Relaxed structures from a DFT study of InAs (F-43m) with B on 6.25% of the In sites (1.1×10²¹ cm⁻³); periodic array of neutral dopants, at the undoped r2SCAN+rVV10 lattice

They can include metastable forms, forms that only their symmetry keeps from distorting, and reference structures, such as a clean host or a free molecule. Many lattices were held, and may come from another functional.

A doped cell (In15BAs16), relaxed in r2SCAN on the undoped crystal's lattice:
{"group": "I-43m", "cell": {"a": 12.165}, "sites": [["As", "8c", 0.104, 0.104, 0.104], ["As", "24g", 0.1228, 0.3713, 0.3713], ["B", "2a", 0, 0, 0], ["In", "6b", 0, 0, 0.5], ["In", "24g", 0.0023, 0.2425, 0.7575]]}
